Relaxed structures: Pt2Ni3Cu5

A uniaxial stress strained Pt2Ni3Cu5 along [100]. Positive strain is tensile. Indices refer to the conventional cell of the ordered crystal (C2/m). On the hexagonal axes of the simpler crystal in which Ni and Pt aren't told apart, [100] is of the type <10-10>. The atoms and the rest of the lattice relaxed, so that the only stress is the imposed one.

Pt2Ni3Cu5 (C2/m), -3% uniaxial strain along [100], relaxed in PBE (VASP):
{"group": "C2/m", "cell": {"a": 4.335, "b": 13.263, "c": 4.476, "beta": 107.21}, "sites": [["Cu", "2a", 0, 0, 0], ["Cu", "4g", 0, 0.2035, 0], ["Cu", "4g", 0, 0.3993, 0], ["Ni", "2d", 0, 0.5, 0.5], ["Ni", "4h", 0, 0.2974, 0.5], ["Pt", "4h", 0, 0.1029, 0.5]]}

Pt2Ni3Cu5 (C2/m), -1.5% uniaxial strain along [100], relaxed in PBE (VASP):
{"group": "C2/m", "cell": {"a": 4.402, "b": 13.151, "c": 4.491, "beta": 108.16}, "sites": [["Cu", "2a", 0, 0, 0], ["Cu", "4g", 0, 0.2037, 0], ["Cu", "4g", 0, 0.3996, 0], ["Ni", "2d", 0, 0.5, 0.5], ["Ni", "4h", 0, 0.2984, 0.5], ["Pt", "4h", 0, 0.1031, 0.5]]}

Pt2Ni3Cu5 (C2/m), +1.5% uniaxial strain along [100], relaxed in PBE (VASP):
{"group": "C2/m", "cell": {"a": 4.537, "b": 12.985, "c": 4.507, "beta": 109.79}, "sites": [["Cu", "2a", 0, 0, 0], ["Cu", "4g", 0, 0.2042, 0], ["Cu", "4g", 0, 0.4001, 0], ["Ni", "2d", 0, 0.5, 0.5], ["Ni", "4h", 0, 0.3004, 0.5], ["Pt", "4h", 0, 0.1038, 0.5]]}

Pt2Ni3Cu5 (C2/m), +3% uniaxial strain along [100], relaxed in PBE (VASP):
{"group": "C2/m", "cell": {"a": 4.604, "b": 12.921, "c": 4.511, "beta": 110.53}, "sites": [["Cu", "2a", 0, 0, 0], ["Cu", "4g", 0, 0.2045, 0], ["Cu", "4g", 0, 0.4004, 0], ["Ni", "2d", 0, 0.5, 0.5], ["Ni", "4h", 0, 0.3013, 0.5], ["Pt", "4h", 0, 0.1042, 0.5]]}

Pt2Ni3Cu5 (C2/m), +3% uniaxial strain along [100], other dimensions held, relaxed in PBE (VASP):
{"group": "C2/m", "cell": {"a": 4.604, "b": 13.06, "c": 4.516, "beta": 109.53}, "sites": [["Cu", "2a", 0, 0, 0], ["Cu", "4g", 0, 0.2043, 0], ["Cu", "4g", 0, 0.4002, 0], ["Ni", "2d", 0, 0.5, 0.5], ["Ni", "4h", 0, 0.3007, 0.5], ["Pt", "4h", 0, 0.1039, 0.5]]}
